Relaxed structures: PtNi2CuAl4

Films of PtNi2CuAl4 with (110) faces were cut to different thicknesses. Each has the bulk's composition, and bare surfaces. The in-plane lattice was held at the bulk's, and all atoms relaxed.

PtNi2CuAl4 (P4mm), relaxed in r2SCAN:
{"group": "P4mm", "cell": {"a": 2.921, "c": 11.912}, "sites": [["Al", "1a", 0, 0, 0.1436], ["Al", "1a", 0, 0, 0.3777], ["Al", "1a", 0, 0, 0.6117], ["Al", "1a", 0, 0, 0.8672], ["Cu", "1b", 0.5, 0.5, 0.7381], ["Ni", "1b", 0.5, 0.5, 0.2604], ["Ni", "1b", 0.5, 0.5, 0.4982], ["Pt", "1b", 0.5, 0.5, 0.0032]]}

PtNi2CuAl4 (P4mm), relaxed in PBEsol:
{"group": "P4mm", "cell": {"a": 2.917, "c": 11.907}, "sites": [["Al", "1a", 0, 0, 0.1435], ["Al", "1a", 0, 0, 0.3776], ["Al", "1a", 0, 0, 0.6117], ["Al", "1a", 0, 0, 0.8672], ["Cu", "1b", 0.5, 0.5, 0.7382], ["Ni", "1b", 0.5, 0.5, 0.2604], ["Ni", "1b", 0.5, 0.5, 0.4982], ["Pt", "1b", 0.5, 0.5, 0.0033]]}

PtNi2CuAl4 (P4mm), relaxed in r2SCAN+rVV10:
{"group": "P4mm", "cell": {"a": 2.912, "c": 11.896}, "sites": [["Al", "1a", 0, 0, 0.1436], ["Al", "1a", 0, 0, 0.3777], ["Al", "1a", 0, 0, 0.6118], ["Al", "1a", 0, 0, 0.8669], ["Cu", "1b", 0.5, 0.5, 0.7381], ["Ni", "1b", 0.5, 0.5, 0.2604], ["Ni", "1b", 0.5, 0.5, 0.4982], ["Pt", "1b", 0.5, 0.5, 0.0032]]}

The (110) surface of PtNi2CuAl4 (P4mm), 4.1 Å film, relaxed in r2SCAN:
16
Lattice="11.9115 0 0 0 4.1306 0 0 0 15.0625" pbc="T T F"
Al 10.301 2.065 6.407
Pt 11.797 0 6.46
Al 1.373 2.065 6.451
Al 7.51 2.065 6.462
Cu 2.945 0 6.625
Ni 6.128 0 6.615
Ni 8.92 0 6.595
Al 4.628 2.065 6.568
Cu 2.945 2.065 8.437
Ni 6.128 2.065 8.447
Al 4.628 0 8.495
Ni 8.92 2.065 8.467
Al 1.373 0 8.611
Al 7.51 0 8.6
Pt 11.797 2.065 8.602
Al 10.301 0 8.656

The (110) surface of PtNi2CuAl4 (P4mm), 4.1 Å film, relaxed in PBEsol:
16
Lattice="11.9072 0 0 0 4.125 0 0 0 15.0625" pbc="T T F"
Al 1.374 2.063 6.428
Al 7.512 2.063 6.448
Al 10.297 2.063 6.386
Pt 11.79 0 6.48
Cu 2.931 0 6.636
Ni 6.133 0 6.628
Ni 8.922 0 6.603
Al 4.622 2.063 6.56
Cu 2.931 2.063 8.426
Ni 6.133 2.063 8.435
Al 4.622 0 8.503
Ni 8.922 2.063 8.459
Al 1.374 0 8.634
Al 7.512 0 8.615
Pt 11.79 2.063 8.583
Al 10.297 0 8.677

The (110) surface of PtNi2CuAl4 (P4mm), 4.1 Å film, relaxed in r2SCAN+rVV10:
16
Lattice="11.8934 0 0 0 4.1192 0 0 0 15.0625" pbc="T T F"
Al 1.375 2.06 6.438
Al 10.287 2.06 6.394
Pt 11.781 0 6.471
Al 7.499 2.06 6.453
Cu 2.934 0 6.627
Ni 6.12 0 6.623
Ni 8.909 0 6.604
Al 4.616 2.06 6.562
Cu 2.934 2.06 8.435
Ni 6.12 2.06 8.439
Al 4.616 0 8.5
Ni 8.909 2.06 8.458
Al 1.375 0 8.625
Al 7.499 0 8.609
Pt 11.781 2.06 8.591
Al 10.287 0 8.669

The (110) surface of PtNi2CuAl4 (P4mm), 6.2 Å film, relaxed in r2SCAN:
24
Lattice="11.9115 0 0 0 4.1306 0 0 0 17.1249" pbc="T T F"
Al 1.46 2.065 6.328
Al 10.303 2.065 6.354
Cu 3.039 0 6.51
Pt 11.857 0 6.528
Al 4.596 2.065 6.485
Al 7.448 2.065 6.484
Ni 8.876 0 6.636
Ni 6.017 0 6.675
Al 1.509 0 8.562
Al 4.55 0 8.562
Al 7.457 0 8.562
Al 10.309 0 8.562
Cu 2.992 2.065 8.562
Ni 5.986 2.065 8.562
Ni 8.921 2.065 8.562
Pt 11.891 2.065 8.562
Ni 6.017 0 10.45
Ni 8.876 0 10.489
Cu 3.039 0 10.615
Pt 11.857 0 10.597
Al 4.596 2.065 10.64
Al 7.448 2.065 10.64
Al 1.46 2.065 10.797
Al 10.303 2.065 10.771

The (110) surface of PtNi2CuAl4 (P4mm), 6.2 Å film, relaxed in PBEsol:
24
Lattice="11.9072 0 0 0 4.125 0 0 0 17.1249" pbc="T T F"
Al 1.469 2.063 6.315
Al 10.301 2.063 6.357
Cu 3.039 0 6.503
Pt 11.858 0 6.54
Al 4.586 2.063 6.474
Al 7.442 2.063 6.49
Ni 8.873 0 6.642
Ni 6.007 0 6.676
Al 1.523 0 8.562
Al 4.539 0 8.562
Al 7.449 0 8.562
Al 10.307 0 8.562
Cu 2.992 2.063 8.562
Ni 5.966 2.063 8.562
Ni 8.919 2.063 8.562
Pt 11.902 2.063 8.562
Ni 6.007 0 10.449
Ni 8.873 0 10.483
Cu 3.039 0 10.622
Pt 11.858 0 10.585
Al 7.442 2.063 10.635
Al 4.586 2.063 10.651
Al 1.469 2.063 10.81
Al 10.301 2.063 10.768

The (110) surface of PtNi2CuAl4 (P4mm), 6.2 Å film, relaxed in r2SCAN+rVV10:
24
Lattice="11.8934 0 0 0 4.1192 0 0 0 17.1249" pbc="T T F"
Al 1.462 2.06 6.326
Al 10.287 2.06 6.35
Cu 3.032 0 6.517
Pt 11.838 0 6.535
Al 4.586 2.06 6.482
Al 7.436 2.06 6.482
Ni 8.864 0 6.64
Ni 6.008 0 6.679
Al 1.51 0 8.562
Al 4.542 0 8.562
Al 7.446 0 8.562
Al 10.292 0 8.562
Cu 2.987 2.06 8.562
Ni 5.978 2.06 8.562
Ni 8.907 2.06 8.562
Pt 11.872 2.06 8.562
Ni 6.008 0 10.446
Ni 8.864 0 10.485
Cu 3.032 0 10.608
Pt 11.838 0 10.59
Al 4.586 2.06 10.643
Al 7.436 2.06 10.643
Al 1.462 2.06 10.799
Al 10.287 2.06 10.775

The (110) surface of PtNi2CuAl4 (P4mm), 8.2 Å film, relaxed in r2SCAN:
32
Lattice="11.9115 0 0 0 4.1306 0 0 0 19.1874" pbc="T T F"
Al 1.488 2.065 6.319
Al 4.608 2.065 6.422
Al 10.292 2.065 6.389
Cu 3.11 0 6.472
Pt 11.832 0 6.528
Al 7.417 2.065 6.517
Ni 6.002 0 6.668
Ni 8.837 0 6.666
Al 1.574 0 8.47
Al 10.289 0 8.543
Cu 3.05 2.065 8.536
Al 4.547 0 8.552
Al 7.41 0 8.595
Pt 0.026 2.065 8.598
Ni 5.932 2.065 8.597
Ni 8.878 2.065 8.593
Pt 0.026 0 10.589
Ni 5.932 0 10.59
Ni 8.878 0 10.594
Al 4.547 2.065 10.636
Al 7.41 2.065 10.592
Al 10.289 2.065 10.644
Cu 3.05 0 10.652
Al 1.574 2.065 10.718
Ni 6.002 2.065 12.52
Ni 8.837 2.065 12.521
Al 7.417 0 12.67
Cu 3.11 2.065 12.716
Pt 11.832 2.065 12.66
Al 4.608 0 12.765
Al 10.292 0 12.799
Al 1.488 0 12.869

The (110) surface of PtNi2CuAl4 (P4mm), 8.2 Å film, relaxed in PBEsol:
32
Lattice="11.9072 0 0 0 4.125 0 0 0 19.1874" pbc="T T F"
Al 1.48 2.063 6.304
Al 4.609 2.063 6.406
Al 10.29 2.063 6.383
Cu 3.108 0 6.482
Pt 11.828 0 6.546
Al 7.417 2.063 6.513
Ni 5.999 0 6.669
Ni 8.836 0 6.671
Al 1.581 0 8.48
Cu 3.052 2.063 8.511
Al 4.544 0 8.559
Al 7.403 0 8.599
Al 10.283 0 8.553
Pt 0.031 2.063 8.599
Ni 5.926 2.063 8.591
Ni 8.871 2.063 8.591
Pt 0.031 0 10.588
Ni 5.926 0 10.596
Ni 8.871 0 10.596
Al 4.544 2.063 10.629
Al 7.403 2.063 10.588
Al 10.283 2.063 10.635
Cu 3.052 0 10.676
Al 1.581 2.063 10.707
Ni 5.999 2.063 12.518
Ni 8.836 2.063 12.517
Pt 11.828 2.063 12.641
Al 7.417 0 12.675
Cu 3.108 2.063 12.705
Al 4.609 0 12.781
Al 10.29 0 12.805
Al 1.48 0 12.884

The (110) surface of PtNi2CuAl4 (P4mm), 8.2 Å film, relaxed in r2SCAN+rVV10:
32
Lattice="11.8934 0 0 0 4.1192 0 0 0 19.1874" pbc="T T F"
Al 1.486 2.06 6.319
Al 4.6 2.06 6.421
Al 10.276 2.06 6.387
Cu 3.102 0 6.484
Pt 11.815 0 6.54
Al 7.407 2.06 6.516
Ni 5.993 0 6.675
Ni 8.825 0 6.671
Al 1.575 0 8.478
Al 10.271 0 8.548
Cu 3.046 2.06 8.53
Al 4.539 0 8.557
Al 7.399 0 8.598
Pt 0.024 2.06 8.601
Ni 5.924 2.06 8.597
Ni 8.864 2.06 8.594
Pt 0.024 0 10.587
Ni 5.924 0 10.59
Ni 8.864 0 10.593
Al 4.539 2.06 10.63
Al 7.399 2.06 10.589
Al 10.271 2.06 10.639
Cu 3.046 0 10.657
Al 1.575 2.06 10.709
Ni 5.993 2.06 12.513
Ni 8.825 2.06 12.516
Pt 11.815 2.06 12.647
Al 7.407 0 12.671
Cu 3.102 2.06 12.703
Al 4.6 0 12.766
Al 10.276 0 12.801
Al 1.486 0 12.868

The (110) surface of PtNi2CuAl4 (P4mm), 10.3 Å film, relaxed in r2SCAN:
40
Lattice="11.9115 0 0 0 4.1306 0 0 0 21.2499" pbc="T T F"
Al 1.492 2.065 6.341
Al 4.612 2.065 6.415
Al 10.277 2.065 6.394
Cu 3.122 0 6.477
Pt 11.823 0 6.549
Al 7.42 2.065 6.492
Ni 6.007 0 6.645
Ni 8.83 0 6.64
Al 1.577 0 8.469
Al 4.576 0 8.54
Al 10.253 0 8.547
Cu 3.086 2.065 8.532
Al 7.412 0 8.588
Ni 5.958 2.065 8.596
Ni 8.848 2.065 8.592
Pt 11.905 2.065 8.625
Pt 0.01 0 10.625
Cu 3.088 0 10.625
Ni 5.942 0 10.625
Ni 8.837 0 10.625
Al 1.622 2.065 10.625
Al 4.573 2.065 10.625
Al 7.403 2.065 10.625
Al 10.225 2.065 10.625
Pt 11.905 2.065 12.625
Al 4.576 0 12.71
Al 7.412 0 12.662
Al 10.253 0 12.703
Cu 3.086 2.065 12.718
Ni 5.958 2.065 12.654
Ni 8.848 2.065 12.658
Al 1.577 0 12.781
Ni 6.007 0 14.605
Ni 8.83 0 14.61
Pt 11.823 0 14.701
Cu 3.122 0 14.773
Al 4.612 2.065 14.835
Al 7.42 2.065 14.758
Al 1.492 2.065 14.908
Al 10.277 2.065 14.856

The (110) surface of PtNi2CuAl4 (P4mm), 10.3 Å film, relaxed in PBEsol:
40
Lattice="11.9072 0 0 0 4.125 0 0 0 21.2499" pbc="T T F"
Al 1.492 2.063 6.335
Al 4.609 2.063 6.405
Al 10.274 2.063 6.394
Cu 3.119 0 6.485
Al 7.418 2.063 6.487
Ni 6.004 0 6.646
Ni 8.828 0 6.647
Pt 11.82 0 6.57
Al 1.583 0 8.477
Al 4.574 0 8.541
Cu 3.086 2.063 8.528
Al 7.407 0 8.59
Al 10.247 0 8.557
Ni 5.953 2.063 8.593
Ni 8.842 2.063 8.593
Pt 11.903 2.063 8.631
Pt 0.012 0 10.625
Cu 3.091 0 10.625
Ni 5.938 0 10.625
Ni 8.828 0 10.625
Al 1.629 2.063 10.625
Al 4.571 2.063 10.625
Al 7.396 2.063 10.625
Al 10.22 2.063 10.625
Pt 11.903 2.063 12.619
Al 4.574 0 12.708
Al 7.407 0 12.66
Al 10.247 0 12.693
Cu 3.086 2.063 12.722
Ni 5.953 2.063 12.657
Ni 8.842 2.063 12.657
Al 1.583 0 12.773
Ni 6.004 0 14.604
Ni 8.828 0 14.603
Pt 11.82 0 14.68
Cu 3.119 0 14.765
Al 4.609 2.063 14.844
Al 7.418 2.063 14.763
Al 1.492 2.063 14.915
Al 10.274 2.063 14.856

The (110) surface of PtNi2CuAl4 (P4mm), 10.3 Å film, relaxed in r2SCAN+rVV10:
40
Lattice="11.8934 0 0 0 4.1192 0 0 0 21.2499" pbc="T T F"
Al 1.491 2.06 6.345
Al 4.604 2.06 6.417
Al 10.261 2.06 6.395
Cu 3.114 0 6.491
Al 7.41 2.06 6.492
Ni 8.818 0 6.648
Pt 11.806 0 6.565
Ni 5.998 0 6.654
Al 1.578 0 8.479
Al 4.569 0 8.546
Cu 3.082 2.06 8.533
Al 7.401 0 8.593
Al 10.236 0 8.554
Ni 5.95 2.06 8.597
Ni 8.834 2.06 8.595
Pt 11.885 2.06 8.631
Pt 0.009 0 10.625
Cu 3.084 0 10.625
Ni 5.933 0 10.625
Ni 8.823 0 10.625
Al 1.622 2.06 10.625
Al 4.566 2.06 10.625
Al 7.391 2.06 10.625
Al 10.207 2.06 10.625
Pt 11.885 2.06 12.618
Al 4.569 0 12.704
Al 7.401 0 12.657
Al 10.236 0 12.696
Cu 3.082 2.06 12.717
Ni 5.95 2.06 12.653
Ni 8.834 2.06 12.655
Al 1.578 0 12.771
Ni 5.998 0 14.596
Ni 8.818 0 14.601
Pt 11.806 0 14.685
Cu 3.114 0 14.759
Al 4.604 2.06 14.833
Al 7.41 2.06 14.757
Al 1.491 2.06 14.905
Al 10.261 2.06 14.855
